Hf4InBi (Cmmm)

This crystal was derived from Hf4InSn (Cmmm) by replacing Sn by Bi.

How was it computed?
The geometry is from r2SCAN (VASP, 500 eV cutoff) under symmetry constraints. Single-point runs followed with the hybrid HSE06 (VASP). Values from PBEsol (VASP) and the machine-learned potential PET-MAD-S 1.6 follow a separate relaxation.

Computing times, on virtual CPUs of a shared Intel Xeon server
Method | k-points | One run
r2SCAN (VASP) | 8×8×8 | 4 min on 2 CPUs
PBEsol (VASP) | 8×8×8 | 3.5 min on 1 CPU
r2SCAN+rVV10 (VASP) | 8×8×8 | 5 min on 2 CPUs
HSE06 (VASP) | 6×6×6 | 13 min on 16 CPUs
HSE12s (VASP) | 6×6×6 | 17 min on 16 CPUs
PET-MAD-S 1.6 | n/a | under 1 s on 1 CPU
One run is the wall time to compute the 6-atom cell from scratch, at fixed geometry with those k-points, plus any analysis of its bands, orbitals and charges, which differs between methods. HSE06 (VASP) takes its exact exchange from every second k-point along each axis. HSE12s (VASP) takes its exact exchange from every second k-point along each axis.

HSE06 tends to make a metal's bands too wide and its moments too large, so a GGA is often nearer to measurement. The density of states is a broadened average over interpolated bands, and can be 20% or more from the value at the Fermi level itself.

Where are the atoms?
Orthorhombic, Cmmm (No. 65), with a = 5.207 Å, b = 9.823 Å, c = 5.197 Å
In 2a (0, 0, 0)
Bi 2c (0, 1/2, 1/2)
Hf 4i (0, 0.333, 0), 4j (0, 0.164, 1/2)

What does the calculation predict?
Property | r2SCAN | HSE06 | PBEsol | PET-MAD-S 1.6
Formation energy (eV/atom) | −0.173 | n/a | −0.177 | −0.164
Volume per atom (Å³) | 22.15 | n/a | 21.65 | 22.33
Density of states at E_F (states/eV per atom) | 0.51 | 0.29 | 0.58 | n/a

It has no band gap in r2SCAN, and the states at the Fermi level are mainly Hf d. It has none in HSE06 or HSE12s either.

What is known of its stability?
At 0 K, PET-MAD-S 1.6 finds almost no stiffness against one strain.